Relaxed structures: Sr3Ag8Sn

One point defect at a time was put into Sr3Ag8Sn: Ag vacancy (site 1 of 4); Ar interstitial. The perfect cell has 36 atoms. Its lattice was held, and the atoms relaxed.

Sr3Ag8Sn (Cm), relaxed in r2SCAN:
{"group": "Cm", "cell": {"a": 9.943, "b": 5.741, "c": 10.169, "beta": 109.02}, "sites": [["Ag", "2a", 0.1814, 0, 0.5447], ["Ag", "2a", 0.1816, 0.5, 0.0444], ["Ag", "2a", 0.4297, 0.5, 0.2944], ["Ag", "2a", 0.4315, 0, 0.7944], ["Ag", "4b", 0.1815, 0.2503, 0.7945], ["Ag", "4b", 0.1824, 0.2527, 0.2941], ["Sn", "2a", 0.364, 0, 0.0928], ["Sr", "2a", 0.3712, 0.5, 0.6127], ["Sr", "2a", 0.4845, 0, 0.4532], ["Sr", "2a", 0.4997, 0.5, 0.0005]]}

Sr3Ag8Sn (Cm), relaxed in PBEsol:
{"group": "Cm", "cell": {"a": 9.814, "b": 5.666, "c": 10.013, "beta": 109.07}, "sites": [["Ag", "2a", 0.1812, 0, 0.5441], ["Ag", "2a", 0.1817, 0.5, 0.0446], ["Ag", "2a", 0.4297, 0.5, 0.2929], ["Ag", "2a", 0.4316, 0, 0.7954], ["Ag", "4b", 0.1816, 0.2519, 0.2925], ["Ag", "4b", 0.1819, 0.2498, 0.7955], ["Sn", "2a", 0.3648, 0, 0.0954], ["Sr", "2a", 0.3707, 0.5, 0.6115], ["Sr", "2a", 0.4857, 0, 0.4569], ["Sr", "2a", 0.4989, 0.5, 0.9977]]}

A neutral Ag vacancy (site 1 of 4) in Sr3Ag8Sn (Cm), 36-atom cell, relaxed in r2SCAN:
35
Lattice="-8.6108 4.9714 0 8.6108 4.9714 0 -2.8703 -1.6571 -9.6133" pbc="T T T"
Sr -5.272 3.585 -9.488
Sr -0.494 3.598 -9.491
Sr -2.872 7.716 -9.491
Ag -0.015 -0.002 -9.218
Ag 2.861 4.96 -9.218
Sn -2.875 1.176 -8.809
Sn 2.451 1.894 -8.809
Sn -8.213 1.887 -8.749
Ag -5.755 1.656 -6.83
Ag 0.019 1.653 -6.843
Ag -10.034 4.145 -6.83
Ag -7.184 4.131 -6.83
Ag 1.443 4.153 -6.83
Ag 4.312 4.162 -6.843
Ag -4.241 4.18 -6.625
Ag -1.459 4.187 -6.589
Ag -2.844 6.586 -6.589
Sr -2.862 1.63 -5.329
Sr 2.851 1.678 -5.329
Sr 0.033 6.648 -5.235
Ag -5.742 3.313 -4.402
Ag 0.046 3.264 -4.396
Ag 5.72 3.379 -4.396
Sr 0.002 0.093 -3.682
Sr 2.952 4.927 -3.682
Sr -2.962 4.919 -3.623
Ag -0.003 4.985 -2.166
Ag -1.425 7.447 -2.166
Ag 1.405 7.44 -2.175
Ag 1.435 2.496 -1.954
Ag 5.749 4.966 -1.954
Ag -4.333 2.477 -1.926
Ag -1.431 2.494 -1.93
Ag -5.762 4.951 -1.926
Ag -4.296 7.457 -1.93

A neutral Ag vacancy (site 1 of 4) in Sr3Ag8Sn (Cm), 36-atom cell, relaxed in PBEsol:
35
Lattice="-8.4995 4.9072 0 8.4995 4.9072 0 -2.8332 -1.6357 -9.4637" pbc="T T T"
Sr -5.254 3.51 -9.384
Sr -0.424 3.52 -9.391
Sr -2.83 7.687 -9.391
Ag -8.503 4.9 -9.064
Ag 2.825 4.907 -9.064
Sn -2.833 1.22 -8.62
Sn -8.148 1.839 -8.581
Sn 2.474 1.844 -8.62
Ag -5.672 1.64 -6.728
Ag 0.009 1.636 -6.742
Ag -9.911 4.088 -6.728
Ag -7.082 4.083 -6.728
Ag 1.418 4.094 -6.728
Ag 4.254 4.097 -6.742
Ag -4.193 4.122 -6.569
Ag -1.446 4.124 -6.542
Ag -2.818 6.501 -6.542
Sr -2.828 1.619 -5.193
Sr 2.821 1.648 -5.193
Sr 0.017 6.553 -5.135
Ag 0.036 3.221 -4.33
Ag -5.664 3.273 -4.335
Ag 5.64 3.328 -4.33
Sr 0.001 0.07 -3.646
Sr -2.904 4.866 -3.595
Sr 2.894 4.873 -3.646
Ag -0.003 4.917 -2.104
Ag 1.391 7.346 -2.112
Ag -1.41 7.353 -2.104
Ag -4.271 2.454 -1.897
Ag -1.407 2.455 -1.897
Ag 1.41 2.457 -1.906
Ag 4.255 2.462 -1.897
Ag -5.676 4.889 -1.897
Ag 5.666 4.9 -1.906

A neutral Ar interstitial in Sr3Ag8Sn (Cm), 36-atom cell, relaxed in r2SCAN:
37
Lattice="-8.6108 4.9714 0 8.6108 4.9714 0 -2.8703 -1.6571 -9.6133" pbc="T T T"
Sr -2.816 -1.606 -9.576
Sn -2.416 1.949 -9.61
Sr -5.696 3.385 -9.577
Sr 0.3 3.524 -9.383
Ag -0.053 0.144 -9.194
Ag -2.8 4.899 -9.194
Ag -5.51 0.165 -8.929
Sn -5.637 6.554 -8.493
Sn -0.039 6.811 -8.492
Sr -3.043 1.594 -6.763
Ag -7.219 4.246 -6.79
Ag -4.397 4.336 -6.75
Ag -2.829 6.589 -6.791
Ag -6.052 1.736 -6.697
Ag 0.065 1.685 -6.737
Ag 4.193 3.885 -6.695
Ag -9.956 4.019 -6.749
Ag -1.407 4.234 -6.735
Ag 1.478 4.198 -6.593
Sr -5.791 6.596 -5.06
Sr -0.082 6.65 -5.058
Ag -5.94 3.404 -4.352
Ag 0.017 3.357 -4.386
Ag -2.921 8.118 -4.35
Ar -3.074 1.571 -4.08
Sr -0.256 0.114 -3.732
Sr -2.929 4.741 -3.731
Sr 2.96 5.055 -3.564
Ag 1.519 2.439 -2.214
Ag -0.026 5.115 -2.211
Ag -5.738 5.007 -1.982
Ag -4.265 7.447 -1.952
Ag -1.431 7.491 -1.981
Ag 1.419 7.545 -1.953
Ag -1.429 2.521 -1.699
Ag -4.375 2.638 -1.443
Ag 5.808 4.883 -1.443

A neutral Ar interstitial in Sr3Ag8Sn (Cm), 36-atom cell, relaxed in PBEsol:
37
Lattice="-8.4995 4.9072 0 8.4995 4.9072 0 -2.8332 -1.6357 -9.4637" pbc="T T T"
Sr -2.774 -1.601 -9.44
Sn -2.462 1.883 -9.393
Sr -5.635 3.354 -9.441
Sr 0.248 3.447 -9.31
Ag -0.067 0.134 -9.049
Ag -2.779 4.831 -9.049
Ag -5.422 0.174 -8.811
Sn -5.585 6.495 -8.353
Sn -0.029 6.686 -8.353
Ag 0.08 1.67 -6.664
Ag -9.832 3.968 -6.653
Ag -7.121 4.185 -6.693
Ag -1.375 4.191 -6.665
Ag -4.341 4.272 -6.653
Ag -2.798 6.51 -6.693
Sr -2.971 1.589 -6.572
Ag -5.944 1.714 -6.59
Ag 4.15 3.858 -6.59
Ag 1.451 4.142 -6.554
Sr 2.789 1.616 -4.966
Sr -0.067 6.562 -4.966
Ag -0.006 3.3 -4.335
Ag -5.837 3.365 -4.277
Ag -2.866 8.031 -4.277
Ar -3.065 1.531 -3.953
Sr -0.226 0.1 -3.677
Sr -2.887 4.71 -3.677
Sr 2.908 4.982 -3.552
Ag 1.494 2.444 -2.154
Ag 0.002 5.028 -2.154
Ag -5.674 4.954 -1.936
Ag -4.212 7.366 -1.91
Ag -1.408 7.379 -1.936
Ag 1.412 7.439 -1.909
Ag -1.403 2.494 -1.727
Ag -4.318 2.61 -1.411
Ag 5.74 4.818 -1.409
